Relaxed structures: CoNi3Si8

In CoNi3Si8, one Si atom in 16 was replaced by Ga or Bi. All runs used one cell of 24 atoms, in which the atoms and the lattice relaxed.

Ga substituting for Si in CoNi3Si8 (Pm-3m), 1 in 16, relaxed in PBE (VASP):
{"group": "R3m", "cell": {"a": 7.662, "c": 18.781}, "sites": [["Co", "3a", 0, 0, 0.5], ["Co", "3a", 0, 0, 0.997], ["Ga", "3a", 0, 0, 0.1247], ["Ni", "9b", 0.0075, 0.5038, 0.5009], ["Ni", "9b", 0.1667, 0.3333, 0.3333], ["Si", "3a", 0, 0, 0.3761], ["Si", "3a", 0, 0, 0.6239], ["Si", "3a", 0, 0, 0.8761], ["Si", "9b", 0.0025, 0.5012, 0.1254], ["Si", "9b", 0.0033, 0.5016, 0.6252], ["Si", "9b", 0.1679, 0.3359, 0.208], ["Si", "9b", 0.1684, 0.3367, 0.708]]}
